HgMn3Se3Te (P3m1)

HgMn3Se3Te was derived from HgZn3Se3Te (P3m1; itself made from ZnSe by substitution) by replacing Zn by Mn.

Method
r2SCAN: meta-GGA DFT (our DFT code), gave the structure
HSE06: hybrid DFT (our DFT code), at the r2SCAN geometry
PBEsol: plane-wave DFT (our DFT code), relaxed for itself

Computing times, on virtual CPUs of a shared AMD EPYC server
Method | k-points | One run
r2SCAN (our DFT code) | 7×7×2 | 2 min on 1 CPU
r2SCAN (GPAW) | 7×7×2 | not given
PBEsol (our DFT code) | 7×7×2 | 88 s on 1 CPU
TASK (GPAW) | 7×7×2 | not given
TASK (GPAW, second run) | 7×7×2 | not given
HISS (our DFT code) | 4×4×1 | 1.7 min on 2 CPUs
HSE06 (our DFT code) | 4×4×1 | 84 s on 2 CPUs
One run is the wall time to compute the 8-atom cell from scratch, at fixed geometry with those k-points, plus any analysis of its bands, orbitals and charges, which differs between methods.

Spin-orbit coupling is left out of the properties listed below, though the crystal holds Hg and Te. The formation energy's elemental references include antiferromagnetic fcc Mn. Bulk HgMn3Se3Te was computed with parallel spins. At its relaxed geometry under PBEsol, the lower of two antiparallel starts ends about 175 meV per magnetic atom lower, so the moment, gap and stability given are not the ground state's.

Properties
Property | r2SCAN | HSE06 | PBEsol
Band gap (eV) | 0.51 | 0.96 | 0.00
Formation energy (eV/atom) | −0.680 | n/a | −0.121
Spin moment per atom (μB) | 1.88 | 1.88 | 1.86
Volume per atom (Å³) | 28.09 | n/a | 26.82
Bulk modulus (GPa) | n/a | n/a | 47
Harmonic-mean electron mass (m_e) | 0.076 | n/a | n/a

In r2SCAN the conduction edge is mainly Mn s and Se s. The hybrid HISS in our DFT code disagrees on the band gap, giving 1.24 eV.

Stability
At 0 K, PBEsol finds no imaginary vibration at the zone centre, though the machine-learned potential PET-OMat-S finds a vibration that is very soft or unstable.

Structure
The crystal is trigonal (P3m1). Its primitive cell in extended XYZ format, in Å:
8
Lattice="4.3225 0 0 -2.1612 3.7434 0 0 0 13.8873" pbc="T T T"
Mn 2.161 1.248 13.797
Mn 0 0 3.176
Mn 0 0 10.511
Se 2.161 1.248 2.483
Se 2.161 1.248 9.825
Se 0 0 13.084
Te 0 0 5.932
Hg 2.161 1.248 7.157

Hg has 1 Se at 2.67 and 3 Te at 2.78 Å.